Relaxed structures: AgSbTe

In AgSbTe, every Te atom was replaced by S or Se. Each began in the structure of AgSbTe, and the atoms and the lattice relaxed within its symmetry.

AgSbTe (C2/m), relaxed in SG4 (VASP):
{"group": "C2/m", "cell": {"a": 7.435, "b": 4.538, "c": 9.306, "beta": 91.39}, "sites": [["Ag", "4i", 0.1829, 0, 0.9364], ["Sb", "4i", 0.1741, 0, 0.4176], ["Te", "4i", 0.0543, 0.5, 0.8047]]}

AgSbTe (C2/m), relaxed in r2SCAN+D4+SOC (our DFT code):
{"group": "C2/m", "cell": {"a": 7.846, "b": 4.581, "c": 9.404, "beta": 90.08}, "sites": [["Ag", "4i", 0.1878, 0, 0.063], ["Sb", "4i", 0.1782, 0, 0.5794], ["Te", "4i", 0.0727, 0.5, 0.1947]]}

AgSbTe (C2/m), relaxed in HSE06 (our DFT code):
{"group": "C2/m", "cell": {"a": 8.324, "b": 4.573, "c": 9.402, "beta": 91.86}, "sites": [["Ag", "4i", 0.2421, 0, 0.0905], ["Sb", "4i", 0.1815, 0, 0.5773], ["Te", "4i", 0.0926, 0.5, 0.1904]]}

AgSbS (C2/m), relaxed in PBEsol (our DFT code):
{"group": "C2/m", "cell": {"a": 7.247, "b": 4.326, "c": 8.683, "beta": 90.98}, "sites": [["Ag", "4i", 0.1875, 0, 0.0836], ["S", "4i", 0.0852, 0.5, 0.1889], ["Sb", "4i", 0.1769, 0, 0.5951]]}

AgSbS (C2/m), relaxed in SG4 (VASP) (doubtful: it relaxed to a cell whose proportions differ from the given one's by over 8%):
{"group": "C2/m", "cell": {"a": 7.122, "b": 4.35, "c": 8.602, "beta": 90.62}, "sites": [["Ag", "4i", 0.1922, 0, 0.0873], ["S", "4i", 0.0806, 0.5, 0.188], ["Sb", "4i", 0.1763, 0, 0.5965]]}

AgSbS (C2/m), relaxed in r2SCAN+D4+SOC (our DFT code):
{"group": "C2/m", "cell": {"a": 7.524, "b": 4.392, "c": 8.647, "beta": 91.75}, "sites": [["Ag", "4i", 0.1851, 0, 0.0817], ["S", "4i", 0.0936, 0.5, 0.1893], ["Sb", "4i", 0.1795, 0, 0.593]]}

AgSbS (C2/m), relaxed in HSE06 (our DFT code):
{"group": "C2/m", "cell": {"a": 8.116, "b": 4.419, "c": 8.554, "beta": 91.23}, "sites": [["Ag", "4i", 0.1845, 0, 0.0832], ["S", "4i", 0.1114, 0.5, 0.1924], ["Sb", "4i", 0.1801, 0, 0.5908]]}

AgSbSe (C2/m), relaxed in PBEsol (our DFT code):
{"group": "C2/m", "cell": {"a": 7.342, "b": 4.407, "c": 8.944, "beta": 90.37}, "sites": [["Ag", "4i", 0.1848, 0, 0.0733], ["Sb", "4i", 0.1766, 0, 0.5898], ["Se", "4i", 0.071, 0.5, 0.1912]]}

AgSbSe (C2/m), relaxed in SG4 (VASP):
{"group": "C2/m", "cell": {"a": 7.235, "b": 4.425, "c": 8.871, "beta": 90.16}, "sites": [["Ag", "4i", 0.1855, 0, 0.9253], ["Sb", "4i", 0.1756, 0, 0.4091], ["Se", "4i", 0.0663, 0.5, 0.8086]]}

AgSbSe (C2/m), relaxed in r2SCAN+D4+SOC (our DFT code):
{"group": "C2/m", "cell": {"a": 7.647, "b": 4.462, "c": 8.926, "beta": 91.46}, "sites": [["Ag", "4i", 0.1854, 0, 0.0721], ["Sb", "4i", 0.1796, 0, 0.5877], ["Se", "4i", 0.0818, 0.5, 0.1916]]}

AgSbSe (C2/m), relaxed in HSE06 (our DFT code):
{"group": "C2/m", "cell": {"a": 8.049, "b": 4.408, "c": 9.106, "beta": 93.67}, "sites": [["Ag", "4i", 0.2409, 0.5, 0.8961], ["Sb", "4i", 0.1819, 0, 0.5845], ["Se", "4i", 0.1051, 0.5, 0.1841]]}

AgSbSe (C2/m), held on the lattice of AgSbTe, relaxed in r2SCAN (our DFT code):
{"group": "C2/m", "cell": {"a": 8.03, "b": 4.599, "c": 9.427, "beta": 90.56}, "sites": [["Ag", "4i", 0.2358, 0, 0.0906], ["Sb", "4i", 0.1788, 0, 0.5831], ["Se", "4i", 0.1174, 0.5, 0.1908]]}

AgSbSe (C2/m), held on the lattice of AgSbTe, relaxed in PBEsol (our DFT code):
{"group": "C2/m", "cell": {"a": 7.533, "b": 4.534, "c": 9.382, "beta": 91.0}, "sites": [["Ag", "4i", 0.2413, 0, 0.9091], ["Sb", "4i", 0.175, 0, 0.4151], ["Se", "4i", 0.1049, 0.5, 0.8133]]}

AgSbSe (C2/m), held on the lattice of AgSbTe, relaxed in SG4 (VASP):
{"group": "C2/m", "cell": {"a": 7.434, "b": 4.539, "c": 9.304, "beta": 91.43}, "sites": [["Ag", "4i", 0.2295, 0, 0.9112], ["Sb", "4i", 0.174, 0, 0.4138], ["Se", "4i", 0.098, 0.5, 0.8117]]}

AgSbSe (C2/m), held on the lattice of AgSbTe, relaxed in r2SCAN+D4+SOC (our DFT code):
{"group": "C2/m", "cell": {"a": 7.849, "b": 4.58, "c": 9.404, "beta": 90.07}, "sites": [["Ag", "4i", 0.2406, 0, 0.0919], ["Sb", "4i", 0.1781, 0, 0.5839], ["Se", "4i", 0.113, 0.5, 0.1904]]}

AgSbSe (C2/m), held on the lattice of AgSbTe, relaxed in HSE06 (our DFT code):
{"group": "C2/m", "cell": {"a": 8.324, "b": 4.573, "c": 9.402, "beta": 91.89}, "sites": [["Ag", "4i", 0.2354, 0, 0.0944], ["Sb", "4i", 0.1806, 0, 0.5812], ["Se", "4i", 0.1233, 0.5, 0.1918]]}
